Computed properties of AlAgCu2 (P4mm)

This crystal was derived from NiAgCu2 (P4mm; itself made from Ag by substitution) by replacing Ni by Al.

PBEsol: plane-wave DFT (our DFT code), gave the structure
MACE-MPA-0: machine-learned potential, relaxed for itself

Computing times, on virtual CPUs of a shared AMD EPYC server
Method | k-points | One run
PBEsol (our DFT code) | 14×14×6 | 35 s on 1 CPU
r2SCAN (our DFT code) | 14×14×6 | 68 s on 1 CPU
HSE06 (our DFT code) | 11×11×5 | 39 s on 4 CPUs
HSE12s+SOC (our DFT code) | 11×11×5 | 2.3 min on 12 CPUs
MACE-MPA-0 | n/a | under 1 s on 1 CPU
One run is the wall time to compute the 4-atom cell from scratch, at fixed geometry with those k-points, plus any analysis of its bands, orbitals and charges, which differs between methods.

The cell's proportions changed by 26% as it relaxed. The plasma energy is the unscreened one, from the bands' slopes on the Fermi surface, which was sampled on a fine grid of its own, and not on the k-mesh. It is not the plasmon's energy, which is shifted by transitions between bands. Among metals that have been measured, Drude fits to optical data mostly come within 10% of such values for simple and noble metals. They are up to about 40% lower for transition metals and their compounds, and lower still for strongly correlated ones. The mean over directions is a root mean square. The resistivity is only the part that phonons cause in a perfect, ordered crystal, by the Boltzmann equation with harmonic phonons and no thermal expansion. In tests, half of 74 compounds measured 1.1 to 2 times r2SCAN's value, or 1.2 to 2.1 times PBEsol's, in part from their defects. A quarter measured more, carbides often several times as much, and a few about a third less than was computed. The mean over directions is the inverse of the mean conductivity, and is near a polycrystal's value.

data_AlAgCu2
_symmetry_space_group_name_H-M 'P4mm'
_symmetry_Int_Tables_number 99
_cell_length_a 2.982
_cell_length_b 2.982
_cell_length_c 6.059
_cell_angle_alpha 90
_cell_angle_beta 90
_cell_angle_gamma 90
loop_
_atom_site_label
_atom_site_fract_x
_atom_site_fract_y
_atom_site_fract_z
Al1 0.5 0.5 0.7212
Cu1 0.5 0.5 0.2797
Cu2 0 0 0.493
Ag1 0 0 0.0061

Property | Method and value
Formation energy (eV/atom) | PBEsol gives −0.080, MACE-MPA-0 gives −0.067
Volume per atom (Å³) | PBEsol gives 13.47, MACE-MPA-0 gives 14.03
Resistivity from phonons at 300 K (mean over directions), in μΩ cm | PBEsol gives 5.68
Drude plasma energy (mean over directions), in eV | PBEsol gives 8.16

It has no band gap in PBEsol. It has none in HSE06 or HSE12s+SOC either. Local-orbital vdW-DF2 in the program SIESTA disagrees on the volume per atom, giving 15.19 Å³. The force field EAM has no result, as it relaxes the crystal to another structure.

At 0 K, PBEsol finds no imaginary vibration in a supercell of 128 atoms, though MACE-MPA-0 finds it unstable, with imaginary vibration in a supercell of 16 atoms (down to 28i cm⁻¹).